Relaxed structures: In4Sn4Bi3Sb

In In4Sn4Bi3Sb, every Bi atom was replaced by P or As. Each began in the structure of In4Sn4Bi3Sb, and the atoms and the lattice relaxed within its symmetry.

In4Sn4Bi3Sb (P-43m), relaxed in AM05 (VASP):
{"group": "P-43m", "cell": {"a": 7.303}, "sites": [["Bi", "3d", 0, 0, 0.5], ["In", "1a", 0, 0, 0], ["In", "3c", 0, 0.5, 0.5], ["Sb", "1b", 0.5, 0.5, 0.5], ["Sn", "4e", 0.2551, 0.2551, 0.7449]]}

In4Sn4Bi3Sb (P-43m), relaxed in BEEF-vdW (VASP):
{"group": "P-43m", "cell": {"a": 7.533}, "sites": [["Bi", "3d", 0, 0, 0.5], ["In", "1a", 0, 0, 0], ["In", "3c", 0, 0.5, 0.5], ["Sb", "1b", 0.5, 0.5, 0.5], ["Sn", "4e", 0.2547, 0.2547, 0.7453]]}

In4Sn4SbP3 (P-43m), unstable to distortion according to a learned potential, relaxed in PBEsol (Quantum ESPRESSO):
{"group": "P-43m", "cell": {"a": 6.919}, "sites": [["In", "1a", 0, 0, 0], ["In", "3c", 0, 0.5, 0.5], ["P", "3d", 0, 0, 0.5], ["Sb", "1b", 0.5, 0.5, 0.5], ["Sn", "4e", 0.2381, 0.2381, 0.7619]]}

In4Sn4SbP3 (P-43m), unstable to distortion according to a learned potential, relaxed in AM05 (VASP):
{"group": "P-43m", "cell": {"a": 6.926}, "sites": [["In", "1a", 0, 0, 0], ["In", "3c", 0, 0.5, 0.5], ["P", "3d", 0, 0, 0.5], ["Sb", "1b", 0.5, 0.5, 0.5], ["Sn", "4e", 0.238, 0.238, 0.762]]}

In4Sn4SbP3 (P-43m), unstable to distortion according to a learned potential, relaxed in BEEF-vdW (VASP):
{"group": "P-43m", "cell": {"a": 7.144}, "sites": [["In", "1a", 0, 0, 0], ["In", "3c", 0, 0.5, 0.5], ["P", "3d", 0, 0, 0.5], ["Sb", "1b", 0.5, 0.5, 0.5], ["Sn", "4e", 0.2375, 0.2375, 0.7625]]}

In4Sn4SbAs3 (P-43m), unstable to distortion according to a learned potential, relaxed in PBEsol (Quantum ESPRESSO):
{"group": "P-43m", "cell": {"a": 7.007}, "sites": [["As", "3d", 0, 0, 0.5], ["In", "1a", 0, 0, 0], ["In", "3c", 0, 0.5, 0.5], ["Sb", "1b", 0.5, 0.5, 0.5], ["Sn", "4e", 0.2412, 0.2412, 0.7588]]}

In4Sn4SbAs3 (P-43m), unstable to distortion according to a learned potential, relaxed in AM05 (VASP):
{"group": "P-43m", "cell": {"a": 7.017}, "sites": [["As", "3d", 0, 0, 0.5], ["In", "1a", 0, 0, 0], ["In", "3c", 0, 0.5, 0.5], ["Sb", "1b", 0.5, 0.5, 0.5], ["Sn", "4e", 0.2412, 0.2412, 0.7588]]}

In4Sn4SbAs3 (P-43m), unstable to distortion according to a learned potential, relaxed in BEEF-vdW (VASP):
{"group": "P-43m", "cell": {"a": 7.241}, "sites": [["As", "3d", 0, 0, 0.5], ["In", "1a", 0, 0, 0], ["In", "3c", 0, 0.5, 0.5], ["Sb", "1b", 0.5, 0.5, 0.5], ["Sn", "4e", 0.2414, 0.2414, 0.7586]]}
